Relaxed structures: Ti3AlC2

In Ti3AlC2, one Al atom in 8 was replaced by Fe, Ni or As. All runs used one cell of 48 atoms, in which the atoms and the lattice relaxed.

Ti3AlC2 (P63/mmc), relaxed in r2SCAN+rVV10:
{"group": "P6_3/mmc", "cell": {"a": 3.064, "c": 18.596}, "sites": [["Al", "2b", 0, 0, 0.25], ["C", "4f", "1/3", "2/3", 0.5694], ["Ti", "2a", 0, 0, 0], ["Ti", "4f", "1/3", "2/3", 0.1273]]}

Fe substituting for Al in Ti3AlC2 (P63/mmc), 1 in 8, spin-polarized, relaxed in r2SCAN:
{"group": "P-6m2", "cell": {"a": 6.13, "c": 18.619}, "sites": [["Al", "1b", 0, 0, 0.5], ["Al", "3j", 0.5008, 0.0017, 0], ["Al", "3k", 0.5001, 0.0001, 0.5], ["C", "2h", "1/3", "2/3", 0.1803], ["C", "2i", "2/3", "1/3", 0.3192], ["C", "6n", 0.1666, 0.3333, 0.3193], ["C", "6n", 0.3332, 0.1666, 0.1803], ["Fe", "1a", 0, 0, 0], ["Ti", "2g", 0, 0, 0.2498], ["Ti", "2h", "1/3", "2/3", 0.3771], ["Ti", "2i", "2/3", "1/3", 0.1222], ["Ti", "6n", 0.0002, 0.5001, 0.2497], ["Ti", "6n", 0.1663, 0.3327, 0.1221], ["Ti", "6n", 0.3334, 0.1667, 0.3771]]}

Fe substituting for Al in Ti3AlC2 (P63/mmc), 1 in 8, spin-polarized, relaxed in PBEsol:
{"group": "P-6m2", "cell": {"a": 6.086, "c": 18.482}, "sites": [["Al", "1b", 0, 0, 0.5], ["Al", "3j", 0.5025, 0.005, 0], ["Al", "3k", 0, 0.5, 0.5], ["C", "2h", "1/3", "2/3", 0.1798], ["C", "2i", "2/3", "1/3", 0.3188], ["C", "6n", 0.1667, 0.3334, 0.3188], ["C", "6n", 0.333, 0.1665, 0.1804], ["Fe", "1a", 0, 0, 0], ["Ti", "2g", 0, 0, 0.2496], ["Ti", "2h", "1/3", "2/3", 0.3768], ["Ti", "2i", "2/3", "1/3", 0.1224], ["Ti", "6n", 0.0003, 0.5002, 0.2493], ["Ti", "6n", 0.1655, 0.331, 0.1217], ["Ti", "6n", 0.3334, 0.1667, 0.3768]]}

Fe substituting for Al in Ti3AlC2 (P63/mmc), 1 in 8, spin-polarized, relaxed in r2SCAN+rVV10:
{"group": "P-6m2", "cell": {"a": 6.118, "c": 18.583}, "sites": [["Al", "1b", 0, 0, 0.5], ["Al", "3j", 0.5009, 0.0018, 0], ["Al", "3k", 0.5001, 0.0001, 0.5], ["C", "2h", "1/3", "2/3", 0.1803], ["C", "2i", "2/3", "1/3", 0.3192], ["C", "6n", 0.1666, 0.3333, 0.3193], ["C", "6n", 0.3332, 0.1666, 0.1803], ["Fe", "1a", 0, 0, 0], ["Ti", "2g", 0, 0, 0.2498], ["Ti", "2h", "1/3", "2/3", 0.3773], ["Ti", "2i", "2/3", "1/3", 0.122], ["Ti", "6n", 0.0002, 0.5001, 0.2496], ["Ti", "6n", 0.1663, 0.3326, 0.1219], ["Ti", "6n", 0.3334, 0.1667, 0.3773]]}

Fe substituting for Al in Ti3AlC2 (P63/mmc), 1 in 8, spin-polarized, relaxed in HSE06:
{"group": "P-6m2", "cell": {"a": 6.107, "c": 18.549}, "sites": [["Al", "1b", 0, 0, 0.5], ["Al", "3j", 0.0017, 0.5008, 0], ["Al", "3k", 0.0001, 0.5, 0.5], ["C", "2h", "1/3", "2/3", 0.1808], ["C", "2i", "2/3", "1/3", 0.3194], ["C", "6n", 0.1666, 0.3332, 0.3194], ["C", "6n", 0.3334, 0.1667, 0.1805], ["Fe", "1a", 0, 0, 0], ["Ti", "2g", 0, 0, 0.25], ["Ti", "2h", "1/3", "2/3", 0.377], ["Ti", "2i", "2/3", "1/3", 0.1228], ["Ti", "6n", 0, 0.5, 0.25], ["Ti", "6n", 0.1667, 0.3334, 0.1229], ["Ti", "6n", 0.3333, 0.1667, 0.377]]}

Ni substituting for Al in Ti3AlC2 (P63/mmc), 1 in 8, relaxed in r2SCAN:
{"group": "P-6m2", "cell": {"a": 6.124, "c": 18.587}, "sites": [["Al", "1b", 0, 0, 0.5], ["Al", "3j", 0.5055, 0.0109, 0], ["Al", "3k", 0.0003, 0.5002, 0.5], ["C", "2h", "1/3", "2/3", 0.1787], ["C", "2i", "2/3", "1/3", 0.3188], ["C", "6n", 0.1667, 0.3334, 0.3188], ["C", "6n", 0.3326, 0.1663, 0.1797], ["Ni", "1a", 0, 0, 0], ["Ti", "2g", 0, 0, 0.2493], ["Ti", "2h", "1/3", "2/3", 0.3769], ["Ti", "2i", "2/3", "1/3", 0.1225], ["Ti", "6n", 0.0007, 0.5004, 0.249], ["Ti", "6n", 0.1651, 0.3301, 0.1207], ["Ti", "6n", 0.3334, 0.1667, 0.3769]]}

Ni substituting for Al in Ti3AlC2 (P63/mmc), 1 in 8, relaxed in PBEsol:
{"group": "P-6m2", "cell": {"a": 6.087, "c": 18.448}, "sites": [["Al", "1b", 0, 0, 0.5], ["Al", "3j", 0.505, 0.01, 0], ["Al", "3k", 0.0001, 0.5001, 0.5], ["C", "2h", "1/3", "2/3", 0.1788], ["C", "2i", "2/3", "1/3", 0.3184], ["C", "6n", 0.1667, 0.3334, 0.3184], ["C", "6n", 0.3325, 0.1663, 0.1797], ["Ni", "1a", 0, 0, 0], ["Ti", "2g", 0, 0, 0.2491], ["Ti", "2h", "1/3", "2/3", 0.3766], ["Ti", "2i", "2/3", "1/3", 0.1225], ["Ti", "6n", 0.0007, 0.5004, 0.2489], ["Ti", "6n", 0.1653, 0.3305, 0.1208], ["Ti", "6n", 0.3333, 0.1667, 0.3765]]}

Ni substituting for Al in Ti3AlC2 (P63/mmc), 1 in 8, relaxed in r2SCAN+rVV10:
{"group": "P-6m2", "cell": {"a": 6.113, "c": 18.548}, "sites": [["Al", "1b", 0, 0, 0.5], ["Al", "3j", 0.5055, 0.0111, 0], ["Al", "3k", 0.0002, 0.5001, 0.5], ["C", "2h", "1/3", "2/3", 0.1787], ["C", "2i", "2/3", "1/3", 0.3188], ["C", "6n", 0.1667, 0.3334, 0.3187], ["C", "6n", 0.3326, 0.1663, 0.1796], ["Ni", "1a", 0, 0, 0], ["Ti", "2g", 0, 0, 0.2492], ["Ti", "2h", "1/3", "2/3", 0.377], ["Ti", "2i", "2/3", "1/3", 0.1223], ["Ti", "6n", 0.0008, 0.5004, 0.249], ["Ti", "6n", 0.1651, 0.3301, 0.1204], ["Ti", "6n", 0.3334, 0.1667, 0.377]]}

Ni substituting for Al in Ti3AlC2 (P63/mmc), 1 in 8, relaxed in HSE06:
{"group": "P-6m2", "cell": {"a": 6.096, "c": 18.528}, "sites": [["Al", "1b", 0, 0, 0.5], ["Al", "3j", 0.5053, 0.0106, 0], ["Al", "3k", 0.0006, 0.5003, 0.5], ["C", "2h", "1/3", "2/3", 0.1792], ["C", "2i", "2/3", "1/3", 0.319], ["C", "6n", 0.1667, 0.3334, 0.3189], ["C", "6n", 0.3326, 0.1663, 0.18], ["Ni", "1a", 0, 0, 0], ["Ti", "2g", 0, 0, 0.2496], ["Ti", "2h", "1/3", "2/3", 0.3769], ["Ti", "2i", "2/3", "1/3", 0.1231], ["Ti", "6n", 0.0007, 0.5004, 0.2494], ["Ti", "6n", 0.165, 0.3301, 0.1214], ["Ti", "6n", 0.3333, 0.1666, 0.3768]]}

As substituting for Al in Ti3AlC2 (P63/mmc), 1 in 8, relaxed in r2SCAN:
{"group": "P-6m2", "cell": {"a": 6.147, "c": 18.464}, "sites": [["Al", "1b", 0, 0, 0.5], ["Al", "3j", 0.5047, 0.0095, 0], ["Al", "3k", 0, 0.5, 0.5], ["As", "1a", 0, 0, 0], ["C", "2h", "1/3", "2/3", 0.178], ["C", "2i", "2/3", "1/3", 0.3182], ["C", "6n", 0.1667, 0.3335, 0.3182], ["C", "6n", 0.3319, 0.166, 0.1785], ["Ti", "2g", 0, 0, 0.2481], ["Ti", "2h", "1/3", "2/3", 0.3764], ["Ti", "2i", "2/3", "1/3", 0.1214], ["Ti", "6n", 0.0007, 0.5003, 0.2482], ["Ti", "6n", 0.1665, 0.333, 0.1197], ["Ti", "6n", 0.3334, 0.1667, 0.3763]]}

As substituting for Al in Ti3AlC2 (P63/mmc), 1 in 8, relaxed in PBEsol:
{"group": "P-6m2", "cell": {"a": 6.108, "c": 18.335}, "sites": [["Al", "1b", 0, 0, 0.5], ["Al", "3j", 0.5045, 0.009, 0], ["Al", "3k", 0.5001, 0.0001, 0.5], ["As", "1a", 0, 0, 0], ["C", "2h", "1/3", "2/3", 0.1782], ["C", "2i", "2/3", "1/3", 0.3179], ["C", "6n", 0.1667, 0.3334, 0.3179], ["C", "6n", 0.3321, 0.166, 0.1788], ["Ti", "2g", 0, 0, 0.2482], ["Ti", "2h", "1/3", "2/3", 0.3762], ["Ti", "2i", "2/3", "1/3", 0.1216], ["Ti", "6n", 0.0008, 0.5004, 0.2481], ["Ti", "6n", 0.1662, 0.3324, 0.1198], ["Ti", "6n", 0.3334, 0.1667, 0.376]]}

As substituting for Al in Ti3AlC2 (P63/mmc), 1 in 8, relaxed in r2SCAN+rVV10:
{"group": "P-6m2", "cell": {"a": 6.136, "c": 18.428}, "sites": [["Al", "1b", 0, 0, 0.5], ["Al", "3j", 0.5046, 0.0093, 0], ["Al", "3k", 0, 0.5, 0.5], ["As", "1a", 0, 0, 0], ["C", "2h", "1/3", "2/3", 0.178], ["C", "2i", "2/3", "1/3", 0.3182], ["C", "6n", 0.1667, 0.3335, 0.3182], ["C", "6n", 0.3319, 0.166, 0.1784], ["Ti", "2g", 0, 0, 0.2481], ["Ti", "2h", "1/3", "2/3", 0.3766], ["Ti", "2i", "2/3", "1/3", 0.1212], ["Ti", "6n", 0.0007, 0.5004, 0.2481], ["Ti", "6n", 0.1664, 0.3329, 0.1195], ["Ti", "6n", 0.3334, 0.1667, 0.3764]]}

As substituting for Al in Ti3AlC2 (P63/mmc), 1 in 8, relaxed in HSE06:
{"group": "P-6m2", "cell": {"a": 6.119, "c": 18.38}, "sites": [["Al", "1b", 0, 0, 0.5], ["Al", "3j", 0.5048, 0.0097, 0], ["Al", "3k", 0.0001, 0.5001, 0.5], ["As", "1a", 0, 0, 0], ["C", "2h", "1/3", "2/3", 0.1782], ["C", "2i", "2/3", "1/3", 0.3182], ["C", "6n", 0.1668, 0.3335, 0.3182], ["C", "6n", 0.332, 0.166, 0.1786], ["Ti", "2g", 0, 0, 0.2482], ["Ti", "2h", "1/3", "2/3", 0.3762], ["Ti", "2i", "2/3", "1/3", 0.1217], ["Ti", "6n", 0.0006, 0.5003, 0.2482], ["Ti", "6n", 0.1665, 0.3329, 0.1201], ["Ti", "6n", 0.3333, 0.1667, 0.376]]}
